Monoclinic CoNiAgCuSn4 from first principles

This crystal was derived from Ni2AuCuSn4 (P2/m; itself made from NiAuSn2 by substitution) by replacing Au by Ag, then making a 1 + 1 superlattice of Ni and Co (001) planes ({10-10} on the underlying hexagonal axes).

How was it computed?
We optimised the atoms and lattice with plane-wave PBEsol, keeping the symmetry. For comparison we relaxed it with the machine-learned potential PET-OMat-S.

Computing times, on virtual CPUs of a shared Intel Xeon (Granite Rapids) server
Method | k-points | One run
PBEsol | 9×7×5 | 96 s on 2 CPUs
r2SCAN+rVV10 | 9×7×5 | 4.8 min on 1 CPU
PET-OMat-S | n/a | under 1 s on 1 CPU
One run is the wall time to compute the 8-atom cell from scratch, at fixed geometry with those k-points, plus any analysis of its bands, orbitals and charges, which differs between methods.

The density of states is a broadened average over interpolated bands, and can be 20% or more from the value at the Fermi level itself. The properties listed below are for a state with no moment on Co or Ni.

What does the calculation predict?
Property | PBEsol | PET-OMat-S
Formation energy (eV/atom) | −0.110 | −0.063
Volume per atom (Å³) | 18.30 | 19.26
Bulk modulus (GPa) | n/a | 85
Density of states within 0.4 eV of E_F (states/eV per atom) | 0.53 | n/a

It has no band gap in PBEsol.

What is known of its stability?
At 0 K, PET-OMat-S finds no imaginary vibration in a supercell of 32 atoms.

Where are the atoms?
The crystal is monoclinic (P2/m). Its primitive cell in fractional coordinates:
a, b, c = 4.035, 5.163, 7.028 Å; α, β, γ = 89.69°, 90°, 90°
Co 0 0 0
Ni 0.5 0 0.5
Cu 0 0.5 0
Sn 0.5 0.2275 0.8449
Sn 0 0.7916 0.6766
Sn 0 0.2084 0.3234
Sn 0.5 0.7725 0.1551
Ag 0.5 0.5 0.5